Crystal record: K2CeAg2S4 (C2/m)

This crystal was modelled from K2ThCu2S4 (C2/m) by replacing Th by Ce, then replacing Cu by Ag.

How was it computed?
Structure relaxed by r2SCAN in the program VASP. Also run on that structure: the hybrid HSE06 (VASP). Relaxed separately: PBEsol (VASP) and the machine-learned potential PET-OMat-S.

Computing times, on virtual CPUs of a shared Intel Xeon server
Method | k-points | One run
r2SCAN (VASP) | 7×7×4 | not given
r2SCAN (GPAW) | 7×7×4 | 11 min on 8 CPUs
PBEsol (VASP) | 7×7×4 | not given
HSE06 (VASP) | 4×4×2 | not given
PET-OMat-S | n/a | under 1 s on 1 CPU
One run is the wall time to compute the 9-atom cell from scratch, at fixed geometry with those k-points, plus any analysis of its bands, orbitals and charges, which differs between methods.

The formation energy's elemental references include the S8 molecule.

Where are the atoms?
The crystal is monoclinic (C2/m). Its primitive cell in extended XYZ format, in Å:
9
Lattice="0 -4.1297 0 -7.4726 2.0649 0.025 2.681 0 -7.1634" pbc="T T T"
S -2.404 -2.065 -5.749
S -2.388 0 -1.39
S 1.898 -2.065 -5.459
S -6.69 0 -1.679
K -4.278 -2.065 -3.089
K -0.514 0 -4.05
Ag -0.051 -2.065 -7.035
Ag -4.741 0 -0.103
Ce 0 0 0

Ce has 6 S at 2.76 to 2.79 Å.

What does the calculation predict?
Property | r2SCAN | HSE06 | PBEsol | PET-OMat-S
Band gap (eV) | 0.53 | 1.42 | 0.44 | n/a
Formation energy (eV/atom) | −1.311 | n/a | −1.136 | −1.131
Volume per atom (Å³) | 24.53 | n/a | 23.64 | 25.10
Bulk modulus (GPa) | n/a | n/a | n/a | 34

In r2SCAN the valence edge is mainly S p, Ag d and Ce f; the conduction edge is mainly Ce f.

What is known of its stability?
At 0 K, PET-OMat-S finds no imaginary vibration in a supercell of 18 atoms.